Relaxed structures: Mn3Al4

In Mn3Al4, one Mn atom in 15 (8-fold site) was replaced by Cu, Zn or Re. All runs used one cell of 35 atoms, in which the atoms and the lattice relaxed.

Mn3Al4 (I4/mmm), spin-polarized, relaxed in r2SCAN (doubtful):
{"group": "I4/mmm", "cell": {"a": 3.154, "c": 20.344}, "sites": [["Al", "4e", 0, 0, 0.1469], ["Al", "4e", 0, 0, 0.4308], ["Mn", "2a", 0, 0, 0], ["Mn", "4e", 0, 0, 0.2863]]}

Cu substituting for Mn (8-fold site) in Mn3Al4 (I4/mmm), 1 in 15, spin-polarized, relaxed in r2SCAN (doubtful: the cells may be in different spin or electronic states, so their differences needn't come from the stated change):
{"group": "I4/m", "cell": {"a": 6.951, "c": 20.756}, "sites": [["Al", "4e", 0, 0, 0.1517], ["Al", "4e", 0, 0, 0.4325], ["Al", "16i", 0.1007, 0.698, 0.3546], ["Al", "16i", 0.1011, 0.7051, 0.0675], ["Cu", "2a", 0, 0, 0], ["Mn", "4e", 0, 0, 0.2874], ["Mn", "8h", 0.0925, 0.6961, 0.5], ["Mn", "16i", 0.1022, 0.6961, 0.2135]]}

Cu substituting for Mn (8-fold site) in Mn3Al4 (I4/mmm), 1 in 15, spin-polarized, relaxed in PBEsol:
{"group": "I4/m", "cell": {"a": 6.579, "c": 20.185}, "sites": [["Al", "4e", 0, 0, 0.1541], ["Al", "4e", 0, 0, 0.4349], ["Al", "16i", 0.102, 0.6964, 0.0665], ["Al", "16i", 0.1022, 0.7006, 0.3495], ["Cu", "2a", 0, 0, 0], ["Mn", "4e", 0, 0, 0.283], ["Mn", "8h", 0.0987, 0.6986, 0.5], ["Mn", "16i", 0.1, 0.6982, 0.2174]]}

Zn substituting for Mn (8-fold site) in Mn3Al4 (I4/mmm), 1 in 15, spin-polarized, relaxed in r2SCAN (doubtful: the cells may be in different spin or electronic states, so their differences needn't come from the stated change):
{"group": "I4/m", "cell": {"a": 6.997, "c": 20.659}, "sites": [["Al", "4e", 0, 0, 0.152], ["Al", "4e", 0, 0, 0.4328], ["Al", "16i", 0.1028, 0.6961, 0.0692], ["Al", "16i", 0.1032, 0.7004, 0.3534], ["Mn", "4e", 0, 0, 0.2865], ["Mn", "8h", 0.097, 0.695, 0.5], ["Mn", "16i", 0.1021, 0.6949, 0.2134], ["Zn", "2a", 0, 0, 0]]}

Zn substituting for Mn (8-fold site) in Mn3Al4 (I4/mmm), 1 in 15, spin-polarized, relaxed in PBEsol:
{"group": "I4/m", "cell": {"a": 6.604, "c": 20.136}, "sites": [["Al", "4e", 0, 0, 0.1536], ["Al", "4e", 0, 0, 0.4353], ["Al", "16i", 0.1033, 0.6898, 0.0667], ["Al", "16i", 0.1038, 0.7017, 0.3496], ["Mn", "4e", 0, 0, 0.2824], ["Mn", "8h", 0.1019, 0.6993, 0.5], ["Mn", "16i", 0.0996, 0.6978, 0.2176], ["Zn", "2a", 0, 0, 0]]}

Re substituting for Mn (8-fold site) in Mn3Al4 (I4/mmm), 1 in 15, spin-polarized, relaxed in r2SCAN (doubtful: the cells may be in different spin or electronic states, so their differences needn't come from the stated change):
{"group": "I4/m", "cell": {"a": 6.902, "c": 21.144}, "sites": [["Al", "4e", 0, 0, 0.139], ["Al", "4e", 0, 0, 0.4245], ["Al", "16i", 0.0939, 0.689, 0.065], ["Al", "16i", 0.1, 0.6944, 0.352], ["Mn", "4e", 0, 0, 0.2909], ["Mn", "8h", 0.1035, 0.7249, 0.5], ["Mn", "16i", 0.0955, 0.7112, 0.2148], ["Re", "2a", 0, 0, 0]]}

Re substituting for Mn (8-fold site) in Mn3Al4 (I4/mmm), 1 in 15, spin-polarized, relaxed in PBEsol:
{"group": "I4/m", "cell": {"a": 6.618, "c": 20.109}, "sites": [["Al", "4e", 0, 0, 0.1483], ["Al", "4e", 0, 0, 0.4334], ["Al", "16i", 0.1001, 0.6908, 0.0667], ["Al", "16i", 0.1013, 0.7017, 0.3484], ["Mn", "4e", 0, 0, 0.2815], ["Mn", "8h", 0.1004, 0.706, 0.5], ["Mn", "16i", 0.0993, 0.7004, 0.2172], ["Re", "2a", 0, 0, 0]]}
